Relaxed structures: Th2Ge

In Th2Ge, every Ge atom was replaced by Si, Ga or Sn. Each began in the structure of Th2Ge, and the atoms and the lattice relaxed within its symmetry.

Th2Ge (I4/mcm), relaxed in r2SCAN+SOC:
{"group": "I4/mcm", "cell": {"a": 7.424, "c": 6.083}, "sites": [["Ge", "4a", 0, 0, 0.25], ["Th", "8h", 0.1636, 0.3364, 0.5]]}

Th2Si (I4/mcm), relaxed in r2SCAN:
{"group": "I4/mcm", "cell": {"a": 7.388, "c": 5.997}, "sites": [["Si", "4a", 0, 0, 0.25], ["Th", "8h", 0.1656, 0.3344, 0]]}

Th2Si (I4/mcm), relaxed in PBEsol:
{"group": "I4/mcm", "cell": {"a": 7.284, "c": 5.881}, "sites": [["Si", "4a", 0, 0, 0.25], ["Th", "8h", 0.1657, 0.3343, 0]]}

Th2Si (I4/mcm), relaxed in r2SCAN+SOC:
{"group": "I4/mcm", "cell": {"a": 7.379, "c": 5.997}, "sites": [["Si", "4a", 0, 0, 0.25], ["Th", "8h", 0.1654, 0.3346, 0]]}

Th2Ga (I4/mcm), relaxed in r2SCAN:
{"group": "I4/mcm", "cell": {"a": 7.539, "c": 5.852}, "sites": [["Ga", "4a", 0, 0, 0.25], ["Th", "8h", 0.1584, 0.3416, 0]]}

Th2Ga (I4/mcm), relaxed in PBEsol:
{"group": "I4/mcm", "cell": {"a": 7.433, "c": 5.752}, "sites": [["Ga", "4a", 0, 0, 0.25], ["Th", "8h", 0.1583, 0.3417, 0]]}

Th2Ga (I4/mcm), relaxed in r2SCAN+SOC:
{"group": "I4/mcm", "cell": {"a": 7.502, "c": 5.902}, "sites": [["Ga", "4a", 0, 0, 0.25], ["Th", "8h", 0.1584, 0.3416, 0]]}

Th2Sn (I4/mcm), relaxed in PBEsol:
{"group": "I4/mcm", "cell": {"a": 7.617, "c": 6.197}, "sites": [["Sn", "4a", 0, 0, 0.25], ["Th", "8h", 0.1566, 0.3434, 0]]}

Th2Sn (I4/mcm), relaxed in r2SCAN+SOC:
{"group": "I4/mcm", "cell": {"a": 7.726, "c": 6.289}, "sites": [["Sn", "4a", 0, 0, 0.25], ["Th", "8h", 0.1571, 0.3429, 0]]}

Th2Sn (I4/mcm), held on the lattice of Th2Ge, relaxed in r2SCAN:
{"group": "I4/mcm", "cell": {"a": 7.429, "c": 6.085}, "sites": [["Sn", "4a", 0, 0, 0.25], ["Th", "8h", 0.1535, 0.3465, 0.5]]}

Th2Sn (I4/mcm), held on the lattice of Th2Ge, relaxed in PBEsol:
{"group": "I4/mcm", "cell": {"a": 7.326, "c": 5.976}, "sites": [["Sn", "4a", 0, 0, 0.25], ["Th", "8h", 0.1527, 0.3473, 0]]}

Th2Sn (I4/mcm), held on the lattice of Th2Ge, relaxed in r2SCAN+SOC:
{"group": "I4/mcm", "cell": {"a": 7.424, "c": 6.082}, "sites": [["Sn", "4a", 0, 0, 0.25], ["Th", "8h", 0.1541, 0.3459, 0.5]]}
